Cu2InAlO4 (Imm2)

The starting structure is that of CuInO2 (P6_3/mmc), with 1/2 of the In replaced by Al in one ordered arrangement.

Method
We optimised the atoms and lattice with plane-wave PBEsol in VASP, keeping the symmetry. For comparison we relaxed it with the machine-learned potential SevenNet-l3i5+D3(BJ).

Computing times, on virtual CPUs of a shared server
Method | k-points | One run
PBEsol (VASP) | 9×9×9 | 4.7 min on 12 CPUs
SevenNet-l3i5+D3(BJ) | n/a | 1.3 s on 1 CPU
One run is the wall time to compute the 16-atom cell from scratch, at fixed geometry with those k-points, plus any analysis of its bands, orbitals and charges, which differs between methods.

Structure
data_Cu2InAlO4
_symmetry_space_group_name_H-M 'Imm2'
_symmetry_Int_Tables_number 44
_cell_length_a 3.057
_cell_length_b 22.753
_cell_length_c 5.418
_cell_angle_alpha 90
_cell_angle_beta 90
_cell_angle_gamma 90
loop_
_atom_site_label
_atom_site_fract_x
_atom_site_fract_y
_atom_site_fract_z
O1 0 0.4195 0.7041
O2 0 0.1688 0.3587
O3 0 0.3297 0.2969
O4 0 0.0812 0.6404
Al1 0 0.3744 0
Cu1 0 0.2491 0.3273
Cu2 0.5 0 0.2126
Cu3 0 0 0.6346
In1 0 0.1247 0.9989

Al has 6 O at 1.90 to 1.98 Å; In has 6 O at 2.14 to 2.19 Å.

Properties
Property | PBEsol | SevenNet-l3i5+D3(BJ)
Band gap (eV) | 0.99 | n/a
Formation energy (eV/atom) | −1.614 | −1.565
Volume per atom (Å³) | 11.78 | 11.88
Bulk modulus (GPa) | n/a | 158
Harmonic-mean electron mass (m_e) | 0.542 | n/a

In PBEsol the gap is indirect; the valence edge is mainly Cu d.

Stability
At 0 K, SevenNet-l3i5+D3(BJ) finds no imaginary vibration in a supercell of 64 atoms.